Relaxed structures: Pb2Cd2S3Se

In Pb2Cd2S3Se, every Pb atom was replaced by Mg, Zn, Sn or Hg. Each began in the structure of Pb2Cd2S3Se, and the atoms and the lattice relaxed within its symmetry.

Pb2Cd2S3Se (P4/mmm), unstable to distortion according to a learned potential, relaxed in PBEsol (VASP):
{"group": "P4/mmm", "cell": {"a": 5.753, "c": 5.679}, "sites": [["Cd", "1b", 0, 0, 0.5], ["Cd", "1d", 0.5, 0.5, 0.5], ["Pb", "2f", 0, 0.5, 0], ["S", "1c", 0.5, 0.5, 0], ["S", "2e", 0, 0.5, 0.5], ["Se", "1a", 0, 0, 0]]}

Zn2Cd2S3Se (P4/mmm), unstable to distortion according to a learned potential, relaxed in PBEsol (VASP):
{"group": "P4/mmm", "cell": {"a": 5.284, "c": 5.329}, "sites": [["Cd", "1b", 0, 0, 0.5], ["Cd", "1d", 0.5, 0.5, 0.5], ["S", "1c", 0.5, 0.5, 0], ["S", "2e", 0, 0.5, 0.5], ["Se", "1a", 0, 0, 0], ["Zn", "2f", 0, 0.5, 0]]}

Sn2Cd2S3Se (P4/mmm), unstable to distortion according to a learned potential, relaxed in PBEsol (VASP):
{"group": "P4/mmm", "cell": {"a": 5.644, "c": 5.598}, "sites": [["Cd", "1b", 0, 0, 0.5], ["Cd", "1d", 0.5, 0.5, 0.5], ["S", "1c", 0.5, 0.5, 0], ["S", "2e", 0, 0.5, 0.5], ["Se", "1a", 0, 0, 0], ["Sn", "2f", 0, 0.5, 0]]}

Hg2Cd2S3Se (P4/mmm), unstable to distortion according to a learned potential, relaxed in PBEsol (VASP):
{"group": "P4/mmm", "cell": {"a": 5.487, "c": 5.515}, "sites": [["Cd", "1b", 0, 0, 0.5], ["Cd", "1d", 0.5, 0.5, 0.5], ["Hg", "2f", 0, 0.5, 0], ["S", "1c", 0.5, 0.5, 0], ["S", "2e", 0, 0.5, 0.5], ["Se", "1a", 0, 0, 0]]}

Hg2Cd2S3Se (P4/mmm), held on the lattice of Pb2Cd2S3Se, relaxed in r2SCAN (VASP):
{"group": "P4/mmm", "cell": {"a": 5.82, "c": 5.743}, "sites": [["Cd", "1b", 0, 0, 0.5], ["Cd", "1d", 0.5, 0.5, 0.5], ["Hg", "2f", 0, 0.5, 0], ["S", "1c", 0.5, 0.5, 0], ["S", "2e", 0, 0.5, 0.5], ["Se", "1a", 0, 0, 0]]}

Hg2Cd2S3Se (P4/mmm), held on the lattice of Pb2Cd2S3Se, relaxed in PBEsol (VASP):
{"group": "P4/mmm", "cell": {"a": 5.753, "c": 5.679}, "sites": [["Cd", "1b", 0, 0, 0.5], ["Cd", "1d", 0.5, 0.5, 0.5], ["Hg", "2f", 0, 0.5, 0], ["S", "1c", 0.5, 0.5, 0], ["S", "2e", 0, 0.5, 0.5], ["Se", "1a", 0, 0, 0]]}
